Relaxed structures: HfNbNi2

Hydrostatic pressure was applied to HfNbNi2. The atoms and the lattice relaxed at each pressure.

HfNbNi2 (P4/mmm), unstable to distortion according to a learned potential, relaxed in PBEsol (VASP) (doubtful):
{"group": "P4/mmm", "cell": {"a": 3.054, "c": 6.298}, "sites": [["Hf", "1d", 0.5, 0.5, 0.5], ["Nb", "1c", 0.5, 0.5, 0], ["Ni", "2g", 0, 0, 0.2558]]}

HfNbNi2 (P4/mmm), at 3 GPa, relaxed in PBEsol (VASP):
{"group": "P4/mmm", "cell": {"a": 3.037, "c": 6.265}, "sites": [["Hf", "1d", 0.5, 0.5, 0.5], ["Nb", "1c", 0.5, 0.5, 0], ["Ni", "2g", 0, 0, 0.2555]]}

HfNbNi2 (P4/mmm), at 6 GPa, relaxed in PBEsol (VASP):
{"group": "P4/mmm", "cell": {"a": 3.023, "c": 6.236}, "sites": [["Hf", "1d", 0.5, 0.5, 0.5], ["Nb", "1c", 0.5, 0.5, 0], ["Ni", "2g", 0, 0, 0.2554]]}

HfNbNi2 (P4/mmm), at 9 GPa, relaxed in PBEsol (VASP):
{"group": "P4/mmm", "cell": {"a": 3.008, "c": 6.211}, "sites": [["Hf", "1d", 0.5, 0.5, 0.5], ["Nb", "1c", 0.5, 0.5, 0], ["Ni", "2g", 0, 0, 0.2554]]}
